Relaxed structures: TaWCr2P4

Hydrostatic pressure was applied to TaWCr2P4. The atoms and the lattice relaxed at each pressure.

TaWCr2P4 (Amm2), relaxed in rSCAN (VASP):
{"group": "Amm2", "cell": {"a": 3.158, "b": 6.258, "c": 11.047}, "sites": [["Cr", "2b", 0.5, 0, 0.2521], ["Cr", "2b", 0.5, 0, 0.7519], ["P", "4d", 0, 0.2478, 0.8253], ["P", "4e", 0.5, 0.2439, 0.0921], ["Ta", "2a", 0, 0, 0.497], ["W", "2a", 0, 0, 0.9976]]}

TaWCr2P4 (Amm2), relaxed in rev-vdW-DF2 (CP2K):
{"group": "Amm2", "cell": {"a": 3.168, "b": 6.299, "c": 11.058}, "sites": [["Cr", "2b", 0.5, 0, 0.2522], ["Cr", "2b", 0.5, 0, 0.7519], ["P", "4d", 0, 0.248, 0.8254], ["P", "4e", 0.5, 0.2444, 0.0919], ["Ta", "2a", 0, 0, 0.4972], ["W", "2a", 0, 0, 0.9975]]}

TaWCr2P4 (Amm2), at 3 GPa, relaxed in r2SCAN (VASP):
{"group": "Amm2", "cell": {"a": 3.146, "b": 6.246, "c": 11.002}, "sites": [["Cr", "2b", 0.5, 0, 0.252], ["Cr", "2b", 0.5, 0, 0.7519], ["P", "4d", 0, 0.248, 0.8251], ["P", "4e", 0.5, 0.2442, 0.0923], ["Ta", "2a", 0, 0, 0.497], ["W", "2a", 0, 0, 0.9976]]}

TaWCr2P4 (Amm2), at 3 GPa, relaxed in PBEsol (VASP):
{"group": "Amm2", "cell": {"a": 3.12, "b": 6.244, "c": 10.889}, "sites": [["Cr", "2b", 0.5, 0, 0.2519], ["Cr", "2b", 0.5, 0, 0.7518], ["P", "4d", 0, 0.2482, 0.8246], ["P", "4e", 0.5, 0.2446, 0.0929], ["Ta", "2a", 0, 0, 0.4972], ["W", "2a", 0, 0, 0.9973]]}

TaWCr2P4 (Amm2), at 3 GPa, relaxed in rSCAN (VASP):
{"group": "Amm2", "cell": {"a": 3.14, "b": 6.244, "c": 10.983}, "sites": [["Cr", "2b", 0.5, 0, 0.252], ["Cr", "2b", 0.5, 0, 0.7519], ["P", "4d", 0, 0.2479, 0.8251], ["P", "4e", 0.5, 0.2441, 0.0923], ["Ta", "2a", 0, 0, 0.497], ["W", "2a", 0, 0, 0.9976]]}

TaWCr2P4 (Amm2), at 3 GPa, relaxed in rev-vdW-DF2 (CP2K):
{"group": "Amm2", "cell": {"a": 3.15, "b": 6.283, "c": 10.991}, "sites": [["Cr", "2b", 0.5, 0, 0.2521], ["Cr", "2b", 0.5, 0, 0.7519], ["P", "4d", 0, 0.2481, 0.8252], ["P", "4e", 0.5, 0.2446, 0.0921], ["Ta", "2a", 0, 0, 0.4972], ["W", "2a", 0, 0, 0.9974]]}

TaWCr2P4 (Amm2), at 6 GPa, relaxed in r2SCAN (VASP):
{"group": "Amm2", "cell": {"a": 3.129, "b": 6.232, "c": 10.94}, "sites": [["Cr", "2b", 0.5, 0, 0.252], ["Cr", "2b", 0.5, 0, 0.7519], ["P", "4d", 0, 0.248, 0.825], ["P", "4e", 0.5, 0.2444, 0.0925], ["Ta", "2a", 0, 0, 0.497], ["W", "2a", 0, 0, 0.9975]]}

TaWCr2P4 (Amm2), at 6 GPa, relaxed in PBEsol (VASP):
{"group": "Amm2", "cell": {"a": 3.103, "b": 6.231, "c": 10.833}, "sites": [["Cr", "2b", 0.5, 0, 0.2519], ["Cr", "2b", 0.5, 0, 0.7519], ["P", "4d", 0, 0.2482, 0.8245], ["P", "4e", 0.5, 0.2448, 0.0931], ["Ta", "2a", 0, 0, 0.4972], ["W", "2a", 0, 0, 0.9973]]}

TaWCr2P4 (Amm2), at 6 GPa, relaxed in rSCAN (VASP):
{"group": "Amm2", "cell": {"a": 3.123, "b": 6.231, "c": 10.923}, "sites": [["Cr", "2b", 0.5, 0, 0.2519], ["Cr", "2b", 0.5, 0, 0.7519], ["P", "4d", 0, 0.248, 0.825], ["P", "4e", 0.5, 0.2443, 0.0925], ["Ta", "2a", 0, 0, 0.497], ["W", "2a", 0, 0, 0.9975]]}

TaWCr2P4 (Amm2), at 6 GPa, relaxed in rev-vdW-DF2 (CP2K):
{"group": "Amm2", "cell": {"a": 3.132, "b": 6.268, "c": 10.929}, "sites": [["Cr", "2b", 0.5, 0, 0.252], ["Cr", "2b", 0.5, 0, 0.7519], ["P", "4d", 0, 0.2482, 0.8251], ["P", "4e", 0.5, 0.2447, 0.0923], ["Ta", "2a", 0, 0, 0.4972], ["W", "2a", 0, 0, 0.9974]]}

TaWCr2P4 (Amm2), at 9 GPa, relaxed in r2SCAN (VASP):
{"group": "Amm2", "cell": {"a": 3.113, "b": 6.219, "c": 10.882}, "sites": [["Cr", "2b", 0.5, 0, 0.2519], ["Cr", "2b", 0.5, 0, 0.7519], ["P", "4d", 0, 0.2481, 0.8248], ["P", "4e", 0.5, 0.2445, 0.0927], ["Ta", "2a", 0, 0, 0.497], ["W", "2a", 0, 0, 0.9975]]}

TaWCr2P4 (Amm2), at 9 GPa, relaxed in PBEsol (VASP):
{"group": "Amm2", "cell": {"a": 3.087, "b": 6.219, "c": 10.776}, "sites": [["Cr", "2b", 0.5, 0, 0.2518], ["Cr", "2b", 0.5, 0, 0.7519], ["P", "4d", 0, 0.2483, 0.8243], ["P", "4e", 0.5, 0.2449, 0.0933], ["Ta", "2a", 0, 0, 0.4972], ["W", "2a", 0, 0, 0.9973]]}

TaWCr2P4 (Amm2), at 9 GPa, relaxed in rSCAN (VASP):
{"group": "Amm2", "cell": {"a": 3.107, "b": 6.219, "c": 10.866}, "sites": [["Cr", "2b", 0.5, 0, 0.2518], ["Cr", "2b", 0.5, 0, 0.7519], ["P", "4d", 0, 0.248, 0.8248], ["P", "4e", 0.5, 0.2445, 0.0927], ["Ta", "2a", 0, 0, 0.497], ["W", "2a", 0, 0, 0.9975]]}

TaWCr2P4 (Amm2), at 9 GPa, relaxed in rev-vdW-DF2 (CP2K):
{"group": "Amm2", "cell": {"a": 3.115, "b": 6.254, "c": 10.869}, "sites": [["Cr", "2b", 0.5, 0, 0.252], ["Cr", "2b", 0.5, 0, 0.7519], ["P", "4d", 0, 0.2482, 0.8249], ["P", "4e", 0.5, 0.2448, 0.0925], ["Ta", "2a", 0, 0, 0.4972], ["W", "2a", 0, 0, 0.9974]]}
